Relaxed structures: IrCu3

Films of IrCu3 with (11-20) faces were cut to different thicknesses. Each has the bulk's composition, and bare surfaces. Indices refer to the conventional cell of the ordered crystal (R-3m). On the cubic axes of the simpler crystal in which Cu and Ir aren't told apart, (11-20) is of the type {110}. The in-plane lattice was held at the bulk's, and all atoms relaxed.

IrCu3 (R-3m), relaxed in r2SCAN:
{"group": "R-3m", "cell": {"a": 2.624, "c": 24.999}, "sites": [["Cu", "3b", 0, 0, 0.5], ["Cu", "6c", 0, 0, 0.2469], ["Ir", "3a", 0, 0, 0]]}

IrCu3 (R-3m), relaxed in PBEsol:
{"group": "R-3m", "cell": {"a": 2.614, "c": 24.894}, "sites": [["Cu", "3b", 0, 0, 0.5], ["Cu", "6c", 0, 0, 0.2469], ["Ir", "3a", 0, 0, 0]]}

The (11-20) surface of IrCu3 (R-3m), 3.9 Å film, relaxed in r2SCAN:
12
Lattice="8.4696 -0.0049 0 -0.8103 4.4718 0 0 0 15.6105" pbc="T T F"
Cu 4.235 -0.002 6.61
Cu 1.945 1.188 6.584
Ir -0.405 2.236 6.591
Cu 5.715 3.279 6.584
Ir 0 0 7.805
Cu 6.088 1.019 7.805
Cu 3.83 2.233 7.805
Cu 1.571 3.448 7.805
Cu 4.235 -0.002 9
Cu 1.945 1.188 9.026
Ir -0.405 2.236 9.019
Cu 5.715 3.279 9.026

The (11-20) surface of IrCu3 (R-3m), 3.9 Å film, relaxed in PBEsol:
12
Lattice="8.4341 -0.0054 0 -0.8072 4.4548 0 0 0 15.6105" pbc="T T F"
Cu 4.217 -0.003 6.612
Cu 1.934 1.18 6.586
Ir -0.404 2.227 6.592
Cu 5.693 3.269 6.586
Ir 0 0 7.805
Cu 6.064 1.019 7.805
Cu 3.813 2.225 7.805
Cu 1.563 3.43 7.805
Cu 4.217 -0.003 8.999
Cu 1.934 1.18 9.024
Ir -0.404 2.227 9.018
Cu 5.693 3.269 9.024

The (11-20) surface of IrCu3 (R-3m), 5.2 Å film, relaxed in r2SCAN:
16
Lattice="8.4696 -0.0049 0 -0.8103 4.4718 0 0 0 16.9157" pbc="T T F"
Cu 1.983 1.206 6.603
Cu 5.676 3.261 6.603
Cu 4.235 -0.002 6.686
Ir -0.405 2.236 6.668
Ir 0 0 7.562
Cu 6.101 1.038 7.781
Cu 3.83 2.233 7.774
Cu 1.558 3.429 7.781
Cu 4.235 -0.002 9.142
Cu 1.963 1.193 9.135
Cu 5.696 3.274 9.135
Ir -0.405 2.236 9.354
Ir 0 0 10.248
Cu 3.83 2.233 10.23
Cu 6.081 1.025 10.313
Cu 1.578 3.442 10.313

The (11-20) surface of IrCu3 (R-3m), 5.2 Å film, relaxed in PBEsol:
16
Lattice="8.4341 -0.0054 0 -0.8072 4.4548 0 0 0 16.9157" pbc="T T F"
Cu 1.97 1.192 6.609
Cu 5.657 3.257 6.609
Cu 4.217 -0.003 6.691
Ir -0.404 2.227 6.665
Ir 0 0 7.587
Cu 6.077 1.043 7.784
Cu 3.813 2.225 7.775
Cu 1.55 3.406 7.784
Cu 4.217 -0.003 9.14
Cu 1.953 1.179 9.132
Cu 5.674 3.27 9.132
Ir -0.404 2.227 9.328
Cu 3.813 2.225 10.225
Ir 0 0 10.25
Cu 6.061 1.03 10.306
Cu 1.566 3.419 10.306

The (11-20) surface of IrCu3 (R-3m), 6.5 Å film, relaxed in r2SCAN:
20
Lattice="8.4696 -0.0049 0 -0.8103 4.4718 0 0 0 18.221" pbc="T T F"
Cu 1.969 1.166 6.609
Ir -0.405 2.236 6.565
Cu 5.691 3.301 6.609
Cu 4.235 -0.002 6.685
Ir 0 0 7.702
Cu 6.091 1.068 7.787
Cu 3.83 2.233 7.812
Cu 1.569 3.399 7.787
Cu 4.235 -0.002 9.11
Cu 1.973 1.129 9.11
Ir -0.405 2.236 9.11
Cu 5.687 3.338 9.11
Cu 6.091 1.068 10.434
Cu 3.83 2.233 10.408
Cu 1.569 3.399 10.434
Ir 0 0 10.519
Cu 4.235 -0.002 11.536
Cu 1.969 1.166 11.612
Cu 5.691 3.301 11.612
Ir -0.405 2.236 11.656

The (11-20) surface of IrCu3 (R-3m), 6.5 Å film, relaxed in PBEsol:
20
Lattice="8.4341 -0.0054 0 -0.8072 4.4548 0 0 0 18.221" pbc="T T F"
Cu 1.955 1.157 6.615
Ir -0.404 2.227 6.574
Cu 5.672 3.292 6.615
Cu 4.217 -0.003 6.689
Ir 0 0 7.72
Cu 6.066 1.067 7.793
Cu 3.813 2.225 7.816
Cu 1.561 3.382 7.793
Cu 4.217 -0.003 9.11
Cu 1.965 1.125 9.11
Ir -0.404 2.227 9.11
Cu 5.662 3.324 9.11
Cu 6.066 1.067 10.428
Cu 3.813 2.225 10.405
Cu 1.561 3.382 10.428
Ir 0 0 10.501
Cu 4.217 -0.003 11.532
Cu 1.955 1.157 11.606
Ir -0.404 2.227 11.646
Cu 5.672 3.292 11.606

The (11-20) surface of IrCu3 (R-3m), 7.8 Å film, relaxed in r2SCAN:
24
Lattice="8.4696 -0.0049 0 -0.8103 4.4718 0 0 0 19.5262" pbc="T T F"
Ir -0.405 2.236 6.538
Cu 4.235 -0.002 6.701
Cu 1.96 1.175 6.652
Cu 5.699 3.292 6.652
Ir 0 0 7.757
Cu 6.094 1.06 7.767
Cu 3.83 2.233 7.842
Cu 1.566 3.407 7.767
Cu 4.235 -0.002 9.135
Ir -0.405 2.236 9.059
Cu 1.977 1.125 9.161
Cu 5.682 3.342 9.161
Cu 6.087 1.106 10.365
Cu 3.83 2.233 10.391
Cu 1.572 3.361 10.365
Ir 0 0 10.467
Cu 4.235 -0.002 11.684
Cu 1.971 1.171 11.76
Ir -0.405 2.236 11.769
Cu 5.688 3.295 11.76
Cu 3.83 2.233 12.825
Cu 6.104 1.056 12.875
Cu 1.555 3.41 12.875
Ir 0 0 12.989

The (11-20) surface of IrCu3 (R-3m), 7.8 Å film, relaxed in PBEsol:
24
Lattice="8.4341 -0.0054 0 -0.8072 4.4548 0 0 0 19.5262" pbc="T T F"
Ir -0.404 2.227 6.549
Cu 4.217 -0.003 6.709
Cu 1.949 1.165 6.66
Cu 5.678 3.285 6.66
Ir 0 0 7.771
Cu 6.068 1.06 7.778
Cu 3.813 2.225 7.847
Cu 1.559 3.389 7.778
Cu 4.217 -0.003 9.139
Ir -0.404 2.227 9.067
Cu 1.969 1.12 9.162
Cu 5.658 3.329 9.162
Cu 6.062 1.102 10.364
Cu 3.813 2.225 10.387
Cu 1.565 3.347 10.364
Ir 0 0 10.46
Cu 4.217 -0.003 11.679
Cu 1.962 1.162 11.749
Cu 5.665 3.287 11.749
Ir -0.404 2.227 11.755
Cu 3.813 2.225 12.818
Cu 6.082 1.057 12.866
Cu 1.545 3.392 12.866
Ir 0 0 12.977
